Relaxed structures: BaNd2CoO5

Films of BaNd2CoO5 with (100) faces were cut to different thicknesses. Each has the bulk's composition, and bare surfaces. The in-plane lattice was held at the bulk's, and all atoms relaxed.

BaNd2CoO5 (Immm), spin-polarized, relaxed in PBEsol (VASP):
{"group": "Immm", "cell": {"a": 3.71, "b": 5.858, "c": 11.571}, "sites": [["Ba", "2a", 0, 0, 0], ["Co", "2c", 0, 0, 0.5], ["Nd", "4j", 0, 0.5, 0.2003], ["O", "2d", 0, 0.5, 0], ["O", "8l", 0, 0.2435, 0.3566]]}

BaNd2CoO5 (Immm), spin-polarized, relaxed in r2SCAN (our DFT code):
{"group": "Immm", "cell": {"a": 3.744, "b": 5.941, "c": 11.907}, "sites": [["Ba", "2a", 0, 0, 0], ["Co", "2c", 0, 0, 0.5], ["Nd", "4j", 0, 0.5, 0.2045], ["O", "2d", 0, 0.5, 0], ["O", "8l", 0, 0.2435, 0.3536]]}

The (100) surface of BaNd2CoO5 (Immm), 3.7 Å film, spin-polarized, relaxed in PBEsol (VASP):
18
Lattice="11.5713 0 0 0 5.8574 0 0 0 14.8528" pbc="T T F"
O 5.786 0 5.993
Nd 3.351 0 6.538
Nd 8.22 0 6.538
O 1.621 1.525 6.831
O 9.95 1.525 6.831
Ba 5.786 2.929 6.776
O 1.621 4.332 6.831
O 9.95 4.332 6.831
Co 0 2.929 6.891
Co 5.786 0 7.962
O 4.165 1.403 8.021
O 7.407 1.403 8.021
O 4.165 4.454 8.021
O 7.407 4.454 8.021
Ba 0 0 8.077
Nd 2.435 2.929 8.315
Nd 9.136 2.929 8.315
O 0 2.929 8.86

The (100) surface of BaNd2CoO5 (Immm), 3.7 Å film, spin-polarized, relaxed in r2SCAN (our DFT code):
18
Lattice="11.9078 0 0 0 5.9414 0 0 0 14.8528" pbc="T T F"
O 5.954 0 5.989
Nd 3.417 0 6.516
Nd 8.49 0 6.516
Ba 5.954 2.971 6.779
O 1.672 1.549 6.858
O 10.236 1.549 6.858
Co 0 2.971 6.908
O 1.672 4.392 6.858
O 10.236 4.392 6.858
Co 5.954 0 7.945
O 4.282 1.422 7.995
O 7.626 1.422 7.995
O 4.282 4.52 7.995
O 7.626 4.52 7.995
Ba 0 0 8.074
Nd 2.536 2.971 8.337
Nd 9.371 2.971 8.337
O 0 2.971 8.864
